Relaxed structures: FeCoB2

The amount of Mn in FeCoB2 was varied, by putting it in place of one Fe atom in cells of 32 and 16 atoms. In each cell the atoms and the lattice relaxed.

Mn substituting for Fe in FeCoB2 (P21/m), 12.5% Mn, spin-polarized, relaxed in PBEsol (VASP):
32
Lattice="-3.8665 0 -5.1884 3.9843 0 -5.1879 3.9254 -6.0089 0.0002" pbc="T T T"
Fe 3.536 -5.258 -8.709
B 1.579 -2.255 -7.98
B 2.531 -3.751 -7.587
B -1.394 -0.755 -7.588
B 2.502 -0.757 -7.584
Fe 0.569 -3.759 -6.871
Fe 4.492 -3.745 -6.856
Fe 0.567 -0.762 -6.856
Co 2.521 -5.258 -6.105
Co 6.448 -5.258 -6.115
Co -1.412 -2.255 -6.108
Co 2.514 -2.251 -6.108
B 0.548 -5.258 -5.358
B 4.473 -5.258 -5.368
B 0.547 -2.254 -5.353
B 4.472 -2.253 -5.353
B -0.425 -3.754 -5.021
B 3.501 -3.753 -5.026
B -0.424 -0.754 -5.027
B 3.5 -0.752 -5.021
Co 1.527 -3.757 -4.266
Co 5.453 -3.762 -4.26
Co -2.399 -0.75 -4.266
Co 1.527 -0.744 -4.26
Mn 3.475 -5.258 -3.501
Fe -0.455 -2.251 -3.521
Fe 3.47 -2.256 -3.521
B 1.502 -5.258 -2.778
B 5.475 -5.258 -2.783
B 1.52 -2.252 -2.791
B 2.443 -3.75 -2.396
Fe 0.51 -0.748 -1.682

Mn substituting for Fe in FeCoB2 (P21/m), 25% Mn, spin-polarized, relaxed in PBEsol (VASP):
16
Lattice="-3.9312 3.0038 0.0001 3.9312 3.0038 -0.0001 0.0596 3.0038 -5.1975" pbc="T T T"
B -0.421 5.254 -5.037
B -0.421 8.263 -5.037
Co -2.398 5.253 -4.267
Co 1.533 5.26 -4.267
Fe -0.451 3.755 -3.526
Mn -0.455 6.758 -3.518
B -2.386 3.755 -2.792
B 1.509 3.755 -2.786
B -1.474 5.256 -2.399
B 2.457 5.257 -2.399
Fe 0.506 2.234 -1.682
Fe 0.506 5.275 -1.682
Co -1.463 3.755 -0.916
Co 2.454 3.755 -0.927
B 0.488 0.751 -0.165
B 0.492 3.755 -0.178
